Relaxed structures: Nb4Mo2Co7

Biaxial strain was applied to Nb4Mo2Co7 in the (0001) plane. Positive strain is tensile. The atoms and the rest of the lattice relaxed, so that the only stress is the imposed one.

Nb4Mo2Co7 (R3m), +1.2% biaxial strain in the (0001) plane, spin-polarized, relaxed in PBEsol (VASP):
{"group": "R3m", "cell": {"a": 4.824, "c": 25.287}, "sites": [["Co", "3a", 0, 0, 0.0003], ["Co", "9b", 0.002, 0.501, 0.5907], ["Co", "9b", 0.1667, 0.3334, 0.7422], ["Mo", "3a", 0, 0, 0.5509], ["Mo", "3a", 0, 0, 0.6539], ["Nb", "3a", 0, 0, 0.1671], ["Nb", "3a", 0, 0, 0.3437], ["Nb", "3a", 0, 0, 0.4506], ["Nb", "3a", 0, 0, 0.8348]]}

Nb4Mo2Co7 (R3m), +2.4% biaxial strain in the (0001) plane, spin-polarized, relaxed in PBEsol (VASP):
{"group": "R3m", "cell": {"a": 4.881, "c": 25.091}, "sites": [["Co", "3a", 0, 0, 0.0003], ["Co", "9b", 0.0002, 0.5001, 0.4091], ["Co", "9b", 0.0021, 0.501, 0.5904], ["Mo", "3a", 0, 0, 0.551], ["Mo", "3a", 0, 0, 0.6544], ["Nb", "3a", 0, 0, 0.1673], ["Nb", "3a", 0, 0, 0.3435], ["Nb", "3a", 0, 0, 0.4506], ["Nb", "3a", 0, 0, 0.8344]]}

Nb4Mo2Co7 (R3m), +3.6% biaxial strain in the (0001) plane, spin-polarized, relaxed in PBEsol (VASP):
{"group": "R3m", "cell": {"a": 4.938, "c": 24.897}, "sites": [["Co", "3a", 0, 0, 0.0002], ["Co", "9b", 0.0006, 0.5003, 0.4093], ["Co", "9b", 0.002, 0.501, 0.5902], ["Mo", "3a", 0, 0, 0.5511], ["Mo", "3a", 0, 0, 0.6547], ["Nb", "3a", 0, 0, 0.1675], ["Nb", "3a", 0, 0, 0.3433], ["Nb", "3a", 0, 0, 0.4506], ["Nb", "3a", 0, 0, 0.8341]]}

Nb4Mo2Co7 (R3m), +3.6% biaxial strain in the (0001) plane, other dimensions held, spin-polarized, relaxed in PBEsol (VASP):
{"group": "R3m", "cell": {"a": 4.938, "c": 25.494}, "sites": [["Co", "3a", 0, 0, 0.0004], ["Co", "9b", 0.0001, 0.5001, 0.4092], ["Co", "9b", 0.0024, 0.5012, 0.5903], ["Mo", "3a", 0, 0, 0.5513], ["Mo", "3a", 0, 0, 0.6545], ["Nb", "3a", 0, 0, 0.1676], ["Nb", "3a", 0, 0, 0.343], ["Nb", "3a", 0, 0, 0.4506], ["Nb", "3a", 0, 0, 0.8344]]}
